Relaxed structures: SnS

The crystal structure of SnS was changed from P4/nmm to Pmn21 or Cmce. The composition was held, and the atoms and the lattice relaxed within each structure's symmetry.

SnS (P4/nmm), started as P4/nmm, unstable to distortion according to a learned potential, relaxed in rev-vdW-DF2 (Quantum ESPRESSO):
{"group": "P4/nmm", "origin": 2, "cell": {"a": 4.91, "c": 4.209}, "sites": [["S", "2b", 0.25, 0.75, 0.5], ["Sn", "2c", 0.25, 0.25, 0.2063]]}

SnS (P4/nmm), started as P4/nmm, unstable to distortion according to a learned potential, relaxed in LDA (CP2K):
{"group": "P4/nmm", "origin": 2, "cell": {"a": 4.778, "c": 4.167}, "sites": [["S", "2b", 0.25, 0.75, 0.5], ["Sn", "2c", 0.25, 0.25, 0.2039]]}

SnS (Pmn21), relaxed in rev-vdW-DF2 (Quantum ESPRESSO):
{"group": "Pmn2_1", "cell": {"a": 4.119, "b": 5.868, "c": 4.121}, "sites": [["S", "2a", 0, 0.7308, 0.6219], ["Sn", "2a", 0, 0.2595, 0.6281]]}

SnS (Pmn21), relaxed in LDA (CP2K):
{"group": "Pmn2_1", "cell": {"a": 4.026, "b": 5.71, "c": 4.035}, "sites": [["S", "2a", 0, 0.7378, 0.6328], ["Sn", "2a", 0, 0.2565, 0.6172]]}
